Computed properties of LaIn6 (P4/nbm)

LaIn6 was built from LaAl6 (P4/nbm; itself made from LaGa6 by substitution) by replacing Al by In.

Structure relaxed by PBEsol in the program VASP. Relaxed separately: the machine-learned potential MACE-MPA-0 and rSCAN (VASP).

Computing times, on virtual CPUs of a shared server
Method | k-points | One run
PBEsol (VASP) | 5×5×4 | 2.6 min on 4 CPUs
rSCAN (VASP) | 5×5×4 | 3.5 min on 16 CPUs
MACE-MPA-0 | n/a | under 1 s on 1 CPU
One run is the wall time to compute the 14-atom cell from scratch, at fixed geometry with those k-points, plus any analysis of its bands, orbitals and charges, which differs between methods.

The density of states is a broadened average over interpolated bands, and can be 20% or more from the value at the Fermi level itself.

The crystal is tetragonal (P4/nbm). Its primitive cell in POSCAR format:
LaIn6
1.0
6.5796 0 0
0 6.5796 0
0 0 8.5439
In La
12 2
Direct
0.5 0.5 0.1602
0 0 0.8398
0.5 0.5 0.8398
0 0 0.1602
0.1734 0.6734 0.3525
0.8266 0.3266 0.3525
0.6734 0.1734 0.6475
0.3266 0.8266 0.6475
0.1734 0.3266 0.6475
0.8266 0.6734 0.6475
0.6734 0.8266 0.3525
0.3266 0.1734 0.3525
0 0.5 0
0.5 0 0

At 0 K, MACE-MPA-0 finds no imaginary vibration in a supercell of 56 atoms.

Property | PBEsol | MACE-MPA-0 | rSCAN
Formation energy (eV/atom) | −0.270 | −0.225 | n/a
Volume per atom (Å³) | 26.42 | 27.90 | 27.38
Bulk modulus (GPa) | n/a | 46 | n/a
Density of states within 0.4 eV of E_F (states/eV per atom) | 0.28 | n/a | 0.25

It has no band gap in PBEsol, and the states at the Fermi level are mainly In p and La d.